Relaxed structures: ScB2

Biaxial strain was applied to ScB2 in the (10-10) plane. Positive strain is tensile. The atoms and the rest of the lattice relaxed, so that the only stress is the imposed one.

ScB2 (P6/mmm), -1.6% biaxial strain in the (10-10) plane, relaxed in PBEsol (our DFT code):
{"group": "Cmmm", "cell": {"a": 3.077, "b": 5.437, "c": 3.427}, "sites": [["B", "4j", 0, 0.3332, 0.5], ["Sc", "2a", 0, 0, 0]]}

ScB2 (P6/mmm), -1.6% biaxial strain in the (10-10) plane, relaxed in PBE (Quantum ESPRESSO):
{"group": "Cmmm", "cell": {"a": 3.091, "b": 5.462, "c": 3.467}, "sites": [["B", "4j", 0, 0.3331, 0.5], ["Sc", "2a", 0, 0, 0]]}

ScB2 (P6/mmm), -1.6% biaxial strain in the (10-10) plane, relaxed in r2SCAN (our DFT code):
{"group": "Cmmm", "cell": {"a": 3.093, "b": 5.463, "c": 3.468}, "sites": [["B", "4j", 0, 0.333, 0.5], ["Sc", "2a", 0, 0, 0]]}

ScB2 (P6/mmm), -0.8% biaxial strain in the (10-10) plane, relaxed in PBEsol (our DFT code):
{"group": "Cmmm", "cell": {"a": 3.102, "b": 5.426, "c": 3.455}, "sites": [["B", "4j", 0, 0.3333, 0.5], ["Sc", "2a", 0, 0, 0]]}

ScB2 (P6/mmm), -0.8% biaxial strain in the (10-10) plane, relaxed in PBE (Quantum ESPRESSO):
{"group": "Cmmm", "cell": {"a": 3.116, "b": 5.451, "c": 3.496}, "sites": [["B", "4j", 0, 0.3332, 0.5], ["Sc", "2a", 0, 0, 0]]}

ScB2 (P6/mmm), -0.8% biaxial strain in the (10-10) plane, relaxed in r2SCAN (our DFT code):
{"group": "Cmmm", "cell": {"a": 3.118, "b": 5.453, "c": 3.496}, "sites": [["B", "4j", 0, 0.3332, 0.5], ["Sc", "2a", 0, 0, 0]]}

ScB2 (P6/mmm), +0.8% biaxial strain in the (10-10) plane, relaxed in PBEsol (our DFT code):
{"group": "Cmmm", "cell": {"a": 3.152, "b": 5.405, "c": 3.511}, "sites": [["B", "4j", 0, 0.3334, 0.5], ["Sc", "2a", 0, 0, 0]]}

ScB2 (P6/mmm), +0.8% biaxial strain in the (10-10) plane, relaxed in PBE (Quantum ESPRESSO):
{"group": "Cmmm", "cell": {"a": 3.166, "b": 5.431, "c": 3.552}, "sites": [["B", "4j", 0, 0.3334, 0.5], ["Sc", "2a", 0, 0, 0]]}

ScB2 (P6/mmm), +0.8% biaxial strain in the (10-10) plane, relaxed in r2SCAN (our DFT code):
{"group": "Cmmm", "cell": {"a": 3.168, "b": 5.435, "c": 3.552}, "sites": [["B", "4j", 0, 0.3335, 0.5], ["Sc", "2a", 0, 0, 0]]}

ScB2 (P6/mmm), +1.6% biaxial strain in the (10-10) plane, relaxed in PBEsol (our DFT code):
{"group": "Cmmm", "cell": {"a": 3.177, "b": 5.395, "c": 3.539}, "sites": [["B", "4j", 0, 0.3334, 0.5], ["Sc", "2a", 0, 0, 0]]}

ScB2 (P6/mmm), +1.6% biaxial strain in the (10-10) plane, relaxed in PBE (Quantum ESPRESSO):
{"group": "Cmmm", "cell": {"a": 3.192, "b": 5.422, "c": 3.58}, "sites": [["B", "4j", 0, 0.3335, 0.5], ["Sc", "2a", 0, 0, 0]]}

ScB2 (P6/mmm), +1.6% biaxial strain in the (10-10) plane, relaxed in r2SCAN (our DFT code):
{"group": "Cmmm", "cell": {"a": 3.193, "b": 5.427, "c": 3.581}, "sites": [["B", "4j", 0, 0.3336, 0.5], ["Sc", "2a", 0, 0, 0]]}

ScB2 (P6/mmm), +1.6% biaxial strain in the (10-10) plane, other dimensions held, relaxed in PBEsol (our DFT code):
{"group": "Cmmm", "cell": {"a": 3.177, "b": 5.415, "c": 3.539}, "sites": [["B", "4j", 0, 0.3334, 0.5], ["Sc", "2a", 0, 0, 0]]}

ScB2 (P6/mmm), +1.6% biaxial strain in the (10-10) plane, other dimensions held, relaxed in PBE (Quantum ESPRESSO):
{"group": "Cmmm", "cell": {"a": 3.192, "b": 5.441, "c": 3.58}, "sites": [["B", "4j", 0, 0.3335, 0.5], ["Sc", "2a", 0, 0, 0]]}

ScB2 (P6/mmm), +1.6% biaxial strain in the (10-10) plane, other dimensions held, relaxed in r2SCAN (our DFT code):
{"group": "Cmmm", "cell": {"a": 3.193, "b": 5.444, "c": 3.581}, "sites": [["B", "4j", 0, 0.3336, 0.5], ["Sc", "2a", 0, 0, 0]]}
